Relaxed structures from a DFT study of C on In's site in InAs (F-43m)

They can include metastable forms, forms that only their symmetry keeps from distorting, and reference structures, such as a clean host or a free molecule. Many lattices were held, and may come from another functional.

A supercell with the defect (32 As, 1 C and 31 In atoms, charge +1), relaxed in r2SCAN:
64
Lattice="0 12.2627 0 -12.2627 0 0 0 0 12.2627" pbc="T T T"
In -6.131 0.003 0
C 0 0.001 0
In -2.971 2.973 0.05
In -6.131 6.134 0
In 0.001 6.134 -0.001
In -9.29 9.293 0.05
As -11.035 1.229 1.227
As -1.227 11.037 1.228
As -4.614 1.537 1.535
As -7.721 4.543 1.501
As -1.534 4.617 1.534
As -10.727 7.65 1.535
As -4.54 7.724 1.502
As -7.647 10.73 1.534
In -2.971 0.052 2.972
In -0.05 2.974 2.971
In -12.212 9.293 2.971
In -9.291 12.214 2.971
In -6.155 3.072 3.07
In -9.192 6.109 3.07
In -3.07 6.156 3.07
In -6.107 9.194 3.07
As -7.722 1.504 4.54
As -10.76 4.543 4.541
As -1.502 7.724 4.54
As -4.541 10.763 4.541
As -1.534 1.537 4.614
As -4.598 4.6 4.598
As -7.665 7.667 4.597
As -10.727 10.73 4.615
In -6.131 0.002 6.131
In 0.001 0.003 6.131
In -9.192 3.072 6.107
In -6.131 6.134 6.131
In 0.001 6.134 6.131
In -3.07 9.194 6.107
In -3.07 3.072 6.155
In -9.192 9.194 6.155
As -10.727 1.537 7.648
As -1.534 10.73 7.647
As -4.541 1.504 7.721
As -1.501 4.543 7.721
As -7.664 4.6 7.664
As -10.76 7.724 7.722
As -4.597 7.666 7.665
As -7.721 10.763 7.722
In -6.107 3.073 9.192
In -3.07 6.109 9.192
In -9.192 6.156 9.192
In -6.155 9.194 9.192
In -9.291 0.051 9.292
In -12.212 2.973 9.291
In -0.05 9.293 9.29
In -2.972 12.214 9.29
As -7.648 1.537 10.727
As -10.727 4.616 10.727
As -1.535 7.65 10.727
As -4.615 10.73 10.728
As -4.54 4.542 10.761
As -7.721 7.723 10.76
As -1.227 1.228 11.035
As -11.035 11.036 11.035
In -9.291 2.973 12.212
In -2.971 9.293 12.212

A supercell with the defect (108 As, 1 C and 107 In atoms, charge +1), relaxed in r2SCAN:
216
Lattice="0 18.3941 0 -18.3941 0 0 0 0 18.3941" pbc="T T T"
In -12.247 0.001 0
In -6.151 0 0.002
In -9.198 3.064 0.001
In -12.31 6.085 0.003
In 0 6.149 0
In -15.331 9.199 0.001
In -9.199 9.199 -0.001
In -3.064 9.197 0.002
In -0.001 12.246 0.002
In -6.085 12.311 0.003
In -9.199 15.332 0.001
In -2.961 2.961 0.055
In -15.435 15.434 0.054
As -17.172 1.224 1.222
As -1.222 17.175 1.222
As -10.731 1.536 1.536
As -4.614 1.529 1.532
As -13.883 4.513 1.51
As -7.662 4.597 1.53
As -1.531 4.615 1.531
As -10.754 7.642 1.519
As -16.859 7.666 1.536
As -4.598 7.662 1.53
As -13.8 10.734 1.53
As -1.538 10.73 1.538
As -7.643 10.753 1.518
As -16.868 13.782 1.532
As -10.734 13.799 1.53
As -4.514 13.883 1.509
As -13.782 16.865 1.531
As -7.667 16.858 1.538
In -2.962 0.051 2.962
In -0.055 2.961 2.961
In -18.346 15.436 2.961
In -15.435 18.342 2.961
In -9.199 0.001 3.064
In -12.29 3.055 3.056
In -6.139 3.073 3.074
In -15.341 6.106 3.056
In -9.204 6.131 3.06
In -3.074 6.139 3.075
In -12.265 9.192 3.06
In -6.131 9.205 3.06
In -0.002 9.197 3.064
In -15.323 12.258 3.073
In -9.191 12.265 3.06
In -3.057 12.292 3.057
In -12.257 15.322 3.074
In -6.105 15.34 3.057
As -13.884 1.508 4.512
As -16.889 4.512 4.511
As -1.509 13.883 4.514
As -4.514 16.888 4.514
As -7.663 1.529 4.597
As -1.532 1.529 4.614
As -10.745 4.587 4.587
As -4.602 4.601 4.602
As -13.809 7.651 4.587
As -7.667 7.666 4.593
As -1.53 7.662 4.598
As -16.867 10.733 4.596
As -10.731 10.73 4.593
As -4.588 10.744 4.588
As -13.796 13.795 4.601
As -7.652 13.808 4.588
As -16.867 16.865 4.614
As -10.734 16.866 4.597
In -12.312 0.004 6.085
In -6.086 -0.001 6.086
In -15.34 3.056 6.103
In -9.204 3.061 6.131
In -3.074 3.074 6.139
In -18.392 6.084 6.085
In -12.268 6.128 6.127
In -6.136 6.136 6.136
In -15.336 9.192 6.13
In -9.199 9.199 6.131
In -3.06 9.205 6.131
In -12.261 12.261 6.135
In -6.128 12.268 6.128
In -0.003 12.311 6.085
In -15.323 15.323 6.138
In -9.191 15.336 6.131
In -3.057 15.34 6.105
In -0.002 0 6.151
As -10.754 1.518 7.642
As -16.877 7.643 7.642
As -1.519 10.753 7.643
As -7.644 16.877 7.644
As -16.859 1.537 7.665
As -4.597 1.529 7.663
As -13.809 4.587 7.651
As -7.667 4.593 7.667
As -1.53 4.597 7.662
As -10.734 7.662 7.662
As -4.594 7.666 7.667
As -13.803 10.73 7.665
As -7.663 10.733 7.663
As -16.867 13.799 7.662
As -10.73 13.802 7.666
As -4.588 13.808 7.652
As -13.8 16.866 7.662
As -1.538 16.858 7.667
In -15.332 0.001 9.198
In -9.198 0.003 9.199
In -3.064 0.001 9.199
In -12.265 3.061 9.19
In -6.131 3.061 9.204
In -0.001 3.064 9.198
In -15.335 6.131 9.19
In -9.198 6.132 9.198
In -3.06 6.131 9.204
In -12.265 9.199 9.197
In -6.131 9.199 9.199
In 0.001 9.199 9.199
In -15.334 12.265 9.203
In -9.198 12.266 9.198
In -3.06 12.265 9.191
In -12.265 15.335 9.203
In -6.131 15.336 9.191
In -0.001 15.332 9.198
As -13.799 1.529 10.734
As -1.536 1.536 10.731
As -16.866 4.597 10.733
As -10.73 4.593 10.729
As -4.587 4.587 10.745
As -13.803 7.666 10.729
As -7.662 7.662 10.734
As -10.734 10.734 10.734
As -4.592 10.73 10.731
As -13.809 13.809 10.745
As -7.666 13.802 10.73
As -1.53 13.799 10.735
As -16.859 16.859 10.731
As -4.597 16.866 10.735
As -7.642 1.519 10.754
As -1.519 7.642 10.753
As -16.877 10.755 10.754
As -10.753 16.876 10.754
In 0 0.001 12.247
In -6.084 0.004 12.312
In -15.321 3.075 12.256
In -9.191 3.061 12.265
In -3.056 3.055 12.29
In -12.259 6.137 12.259
In -6.127 6.128 12.268
In -0.002 6.085 12.31
In -15.334 9.205 12.264
In -9.197 9.199 12.265
In -3.06 9.191 12.265
In -18.392 12.312 12.312
In -12.268 12.268 12.267
In -6.134 12.261 12.261
In -15.34 15.34 12.29
In -9.203 15.335 12.265
In -3.074 15.322 12.257
In -12.31 18.392 12.31
As -16.864 1.532 13.782
As -10.733 1.529 13.799
As -13.794 4.602 13.794
As -7.651 4.587 13.81
As -16.866 7.663 13.799
As -10.729 7.666 13.803
As -4.587 7.651 13.809
As -13.809 10.745 13.809
As -7.666 10.73 13.803
As -1.53 10.734 13.8
As -10.745 13.808 13.809
As -4.601 13.795 13.796
As -7.662 16.866 13.8
As -1.531 16.865 13.782
As -4.511 1.508 13.885
As -1.51 4.513 13.883
As -16.888 13.884 13.885
As -13.883 16.886 13.883
In -9.198 0.001 15.332
In -12.256 3.075 15.321
In -6.103 3.056 15.341
In -15.321 6.141 15.321
In -9.19 6.131 15.335
In -3.056 6.106 15.341
In -12.264 9.205 15.334
In -6.13 9.192 15.335
In -0.001 9.198 15.332
In -15.34 12.292 15.34
In -9.203 12.265 15.335
In -3.073 12.258 15.323
In -12.29 15.34 15.341
In -6.138 15.323 15.323
In -15.432 0.053 15.432
In -18.343 2.965 15.431
In -0.054 15.434 15.435
In -2.961 18.342 15.435
As -13.782 1.532 16.864
As -7.665 1.537 16.859
As -4.511 4.512 16.889
As -16.864 4.614 16.864
As -10.733 4.597 16.866
As -7.642 7.643 16.878
As -13.798 7.663 16.866
As -1.536 7.666 16.86
As -16.86 10.731 16.86
As -4.597 10.733 16.867
As -10.754 10.754 16.877
As -7.663 13.799 16.867
As -1.532 13.782 16.868
As -13.885 13.884 16.888
As -10.731 16.859 16.859
As -4.614 16.865 16.867
As -1.222 1.224 17.172
As -17.172 17.174 17.173
In -15.431 2.965 18.343
In -2.961 15.436 18.346
C -18.391 0.006 18.391
In -6.084 6.085 18.392
In -12.312 12.312 18.392

A supercell with the defect (32 As, 1 C and 31 In atoms, charge +1), relaxed in HSE06 with r2SCAN's correction to the forces for the k-mesh:
64
Lattice="0 12.2189 0 -12.2189 0 0 0 0 12.2189" pbc="T T T"
In -6.112 0.004 0.003
C -0.004 0.002 0.004
In -6.113 6.113 0.005
In -0.002 6.113 0.002
In -2.965 2.964 0.056
In -9.26 9.26 0.057
As -11 1.225 1.224
As -1.225 11 1.225
As -4.599 1.533 1.532
As -7.697 4.528 1.499
As -1.531 4.603 1.53
As -10.692 7.625 1.532
As -4.527 7.699 1.5
As -7.623 10.695 1.531
In -2.965 0.054 2.966
In -0.057 2.965 2.965
In -12.171 9.259 2.967
In -9.261 12.169 2.966
In -6.137 3.062 3.062
In -9.164 6.087 3.063
In -3.063 6.136 3.062
In -6.09 9.163 3.064
As -7.697 1.502 4.527
As -10.725 4.529 4.527
As -1.5 7.698 4.527
As -4.527 10.726 4.528
As -1.531 1.533 4.6
As -4.584 4.585 4.584
As -7.64 7.641 4.584
As -10.692 10.693 4.601
In -6.113 0.003 6.113
In -0.002 0.004 6.113
In -9.164 3.062 6.089
In -3.062 3.062 6.137
In -6.112 6.113 6.113
In -0.004 6.113 6.113
In -9.163 9.163 6.139
In -3.064 9.163 6.09
As -10.691 1.533 7.625
As -7.64 4.586 7.639
As -4.584 7.641 7.641
As -1.531 10.695 7.623
As -4.528 1.502 7.697
As -1.498 4.528 7.697
As -10.725 7.698 7.697
As -7.697 10.727 7.697
In -6.089 3.063 9.164
In -9.163 6.136 9.163
In -3.062 6.087 9.164
In -6.139 9.163 9.164
In -9.262 0.053 9.263
In -12.171 2.963 9.261
In -0.057 9.26 9.26
In -2.967 12.169 9.26
As -7.624 1.533 10.692
As -4.527 4.529 10.725
As -10.692 4.601 10.692
As -1.531 7.625 10.692
As -7.697 7.698 10.725
As -4.601 10.693 10.692
As -1.225 1.224 10.999
As -11 11 11
In -9.261 2.964 12.171
In -2.966 9.26 12.171

A supercell with the defect (32 As, 1 C and 31 In atoms, charge +1), relaxed in PBEsol with r2SCAN's correction to the forces for the k-mesh:
64
Lattice="0 12.2452 0 -12.2452 0 0 0 0 12.2452" pbc="T T T"
In -6.126 0.005 0.003
C -0.002 0.005 0.001
In -6.126 6.125 0.005
In -0.001 6.124 0.001
In -2.964 2.963 0.054
In -9.288 9.288 0.056
As -11.029 1.223 1.222
As -1.219 11.032 1.22
As -4.612 1.538 1.537
As -7.716 4.535 1.502
As -1.536 4.615 1.535
As -10.714 7.638 1.536
As -4.534 7.719 1.498
As -7.637 10.716 1.536
In -2.963 0.054 2.965
In -0.055 2.964 2.963
In -12.198 9.286 2.965
In -9.289 12.197 2.965
In -6.153 3.069 3.072
In -9.183 6.099 3.072
In -3.071 6.153 3.07
In -6.099 9.181 3.072
As -7.717 1.499 4.534
As -10.753 4.535 4.534
As -1.499 7.718 4.534
As -4.534 10.755 4.534
As -1.536 1.538 4.613
As -4.593 4.595 4.593
As -7.657 7.658 4.594
As -10.715 10.714 4.613
In -6.127 0.002 6.127
In -0.002 0.004 6.127
In -9.181 3.071 6.098
In -6.125 6.126 6.125
In -0.005 6.125 6.126
In -3.072 9.181 6.1
In -3.072 3.069 6.153
In -9.183 9.179 6.154
As -10.713 1.538 7.639
As -1.536 10.716 7.636
As -4.535 1.499 7.717
As -1.501 4.535 7.717
As -7.655 4.596 7.655
As -10.753 7.717 7.718
As -4.594 7.658 7.657
As -7.717 10.75 7.718
In -6.099 3.071 9.181
In -3.072 6.099 9.184
In -9.181 6.152 9.18
In -6.154 9.179 9.183
In -9.287 0.051 9.288
In -12.202 2.965 9.286
In -0.056 9.288 9.288
In -2.966 12.196 9.287
As -7.638 1.539 10.714
As -10.712 4.612 10.712
As -1.536 7.639 10.715
As -4.614 10.715 10.715
As -4.534 4.535 10.753
As -7.718 7.717 10.753
As -1.223 1.222 11.028
As -11.029 11.029 11.029
In -9.286 2.965 12.201
In -2.964 9.288 12.198
